Relaxed structures: Ba3Ge2

Films of Ba3Ge2 with (100) faces were cut to different thicknesses. Each has the bulk's composition, and bare surfaces. The in-plane lattice was held at the bulk's, and all atoms relaxed.

The (100) surface of Ba3Ge2 (P43212), 6.2 Å film, relaxed in PBEsol (GPAW):
20
Lattice="6.247 0 0 0 17.0299 0 0 0 18.2372" pbc="T T F"
Ba 0.904 2.826 7.088
Ba 5.343 11.341 7.089
Ba 5.366 6.413 7.273
Ba 0.881 14.928 7.273
Ba 3.915 0.436 7.783
Ba 2.332 8.95 7.783
Ge 2.213 5.677 8.11
Ge 4.034 14.192 8.109
Ge 3.866 3.752 8.769
Ge 2.381 12.267 8.768
Ge 0.743 0.505 9.469
Ge 5.504 9.02 9.469
Ge 0.91 7.095 10.128
Ge 5.337 15.611 10.128
Ba 0.791 3.822 10.454
Ba 5.456 12.337 10.454
Ba 4.005 6.359 10.965
Ba 2.242 14.874 10.964
Ba 4.028 1.431 11.149
Ba 2.219 9.946 11.148

The (100) surface of Ba3Ge2 (P43212), 9.4 Å film, relaxed in PBEsol (GPAW):
30
Lattice="6.247 0 0 0 17.0299 0 0 0 21.3615" pbc="T T F"
Ba 1.044 14.274 5.677
Ge 4.06 13.797 6.662
Ba 5.521 10.785 6.755
Ba 4.58 17.011 6.875
Ge 2.446 12.062 7.626
Ge 4.203 3.176 7.699
Ba 5.862 5.965 8.148
Ba 1.106 2.044 8.272
Ba 2.457 8.281 8.373
Ge 2.829 4.924 8.892
Ba 5.343 13.042 9.597
Ba 2.439 15.273 9.602
Ge 5.396 9.306 9.707
Ge 5.602 16.369 10.173
Ba 2.212 10.808 10.608
Ba 4.035 2.293 10.754
Ge 0.645 7.854 11.189
Ge 0.851 0.791 11.654
Ba 0.904 4.527 11.764
Ba 3.808 6.758 11.76
Ge 3.418 13.439 12.469
Ba 3.79 16.795 12.989
Ba 5.141 10.559 13.089
Ba 0.385 14.48 13.214
Ge 3.801 3.547 13.736
Ge 2.044 11.691 13.662
Ba 1.667 8.496 14.487
Ba 0.726 2.27 14.607
Ge 2.187 5.282 14.7
Ba 5.203 5.759 15.684

The (100) surface of Ba3Ge2 (P43212), 12.5 Å film, relaxed in PBEsol (GPAW):
40
Lattice="6.247 0 0 0 17.0299 0 0 0 24.4859" pbc="T T F"
Ba 0.673 14.3 6.255
Ba 4.222 17.028 6.608
Ba 5.178 10.646 6.946
Ge 3.782 13.653 6.882
Ge 3.946 3.257 7.376
Ba 5.63 5.972 7.891
Ba 0.864 2.07 7.957
Ge 2.185 11.982 8.041
Ge 2.581 4.945 8.689
Ba 2.148 8.456 8.725
Ge 5.708 16.308 9.629
Ba 5.282 12.855 9.735
Ba 2.576 15.143 9.695
Ge 5.285 9.274 10.015
Ba 4.001 2.238 10.384
Ge 0.921 0.748 11.135
Ba 2.204 10.901 11.196
Ba 3.728 6.582 11.548
Ge 0.55 7.799 11.563
Ba 1.006 4.407 11.653
Ba 4.13 16.88 12.832
Ge 3.673 13.488 12.923
Ba 0.604 14.705 12.938
Ba 5.328 10.387 13.29
Ge 4.045 3.51 13.351
Ba 0.878 2.019 14.102
Ge 2.162 12.013 14.471
Ba 5.7 6.145 14.791
Ba 2.158 8.432 14.751
Ge 2.584 4.979 14.857
Ba 5.271 12.832 15.761
Ge 5.705 16.343 15.797
Ge 5.308 9.305 16.445
Ba 3.987 2.187 16.529
Ba 2.506 15.316 16.595
Ge 0.822 1 17.109
Ba 2.055 10.641 17.54
Ge 0.658 7.634 17.604
Ba 1.099 4.26 17.878
Ba 3.797 6.988 18.231
